Orthorhombic Ga2Al4SbPAs4 from first principles

Ga2Al4SbPAs4 was built from GaAl2PAs2 (I-4m2; itself made from AlAs by substitution) by replacing 50% of the P by Sb in an ordered pattern.

How was it computed?
We optimised the atoms and lattice with plane-wave PBE in VASP, keeping the symmetry. We then ran the hybrid HSE06@PBE (GPAW) on the result. For comparison we relaxed it with the machine-learned potential MACE-MPA-0.

Computing times, on virtual CPUs of a shared server
Method | k-points | One run
PBE (VASP) | 4×4×4 | not given
r2SCAN (GPAW) | 4×4×4 | 15 min on 4 CPUs
HSE06@PBE (GPAW) | 3×3×3 | 5.6 min on 2 CPUs
MACE-MPA-0 | n/a | under 1 s on 1 CPU
One run is the wall time to compute the 12-atom cell from scratch, at fixed geometry with those k-points, plus any analysis of its bands, orbitals and charges, which differs between methods.

The formation energy's elemental references include orthorhombic P.

Where are the atoms?
The crystal is orthorhombic (C222). Its primitive cell in fractional coordinates:
a, b, c = 5.786, 5.786, 9.126 Å; α, β, γ = 90°, 71.52°, 90°
Al 0.3199 0.9814 0.3296
Al 0.8505 0.5186 0.3296
Al 0.1495 0.5186 0.6704
Al 0.6801 0.9814 0.6704
Sb 0.5 0.25 0.5
P 0 0.75 0.5
Ga 0 0.0097 0
Ga 0.5 0.4903 0
As 0.1653 0.25 0.1695
As 0.6688 0.75 0.1625
As 0.8347 0.25 0.8305
As 0.3312 0.75 0.8375

What does the calculation predict?
Method | Band gap (eV) | Formation energy (eV/atom) | Volume per atom (Å³) | Bulk modulus (GPa)
PBE | 0.99 | −0.388 | 24.15 | 64
HSE06@PBE | 1.64 | n/a | n/a | n/a
MACE-MPA-0 | n/a | −0.395 | 23.87 | 73

In PBE the gap is direct in this ordered cell.

What is known of its stability?
At 0 K, PBE finds no imaginary vibration at the zone centre. Its PBE energy of mixing from GaAl2PAs2 and GaAl2SbAs2 in the I-4m2 structure is +4 meV/atom.